Crystal record: NaRbTa2S4 (P-3m1)

This crystal was built from NaLiTa2S4 (P-3m1) by replacing Li by Rb.

The geometry is from r2SCAN (VASP, 520 eV cutoff) under symmetry constraints. Single-point runs followed with the hybrid HSE06 (VASP).

Computing times, on virtual CPUs of a shared Intel Xeon server
Method | k-points | One run
r2SCAN (VASP) | 11×11×3 | 4 min on 1 CPU
TASK (VASP) | 11×11×3 | 4.6 min on 1 CPU
TPSS (VASP) | 11×11×3 | 3.2 min on 2 CPUs
HSE06 (VASP) | 10×10×4 | 20 min on 16 CPUs
DD-RSH-CAM (VASP) | 6×6×2 | 5.3 min on 16 CPUs
One run is the wall time to compute the 8-atom cell from scratch, at fixed geometry with those k-points, plus any analysis of its bands, orbitals and charges, which differs between methods. HSE06 (VASP) takes its exact exchange from every second k-point along each axis. One run of DD-RSH-CAM (VASP) leaves out the run for its permittivity.

The formation energy's elemental references include the S8 molecule. For the thermal conductivity, force constants were fitted to randomly displaced supercells, with k-meshes of their own, for the phonons' Boltzmann equation with three-phonon, four-phonon and isotope scattering. The crystal is perfect, ordered and at its 0 K volume, and conduction and scattering by electrons are left out. With r2SCAN or PBEsol, half of about 90 measured crystals came within a fifth and nine in ten within a factor of 2, not counting the softest and most anharmonic, for which no value is given. Where no program gave Born charges under r2SCAN, PBEsol's were used, which in eleven tests changed a value by up to 4%. A random alloy can conduct several times less than an ordered one, and tens of times less if its masses differ widely. A learned potential lacks long-range dipole forces, and is typically 10 to 25% from DFT.

data_NaRbTa2S4
_symmetry_space_group_name_H-M 'P-3m1'
_symmetry_Int_Tables_number 164
_cell_length_a 3.426
_cell_length_b 3.426
_cell_length_c 15.167
_cell_angle_alpha 90
_cell_angle_beta 90
_cell_angle_gamma 120
loop_
_atom_site_label
_atom_site_fract_x
_atom_site_fract_y
_atom_site_fract_z
Rb1 0 0 0.5
Na1 0 0 0
S1 0.3333 0.6667 0.1304
S2 0.3333 0.6667 0.3335
Ta1 0 0 0.2323

Property | r2SCAN | HSE06
Band gap (eV) | 0.81 | 1.22
Formation energy (eV/atom) | −1.318 | n/a
Volume per atom (Å³) | 19.28 | n/a
Mean lattice thermal conductivity at 300 K (W/(m K)) | 14.2 | n/a

In r2SCAN the gap is indirect; the valence edge is mainly Ta d; the conduction edge is mainly Rb d. The machine-learned potential PET-MAD-S 1.6 disagrees on the mean lattice thermal conductivity at 300 K, giving 9.1 W/(m K). Local-orbital LDA in the program SIESTA disagrees on the band gap, giving 0.46 eV.

At 0 K, PBEsol in the program VASP finds no imaginary vibration at the zone centre.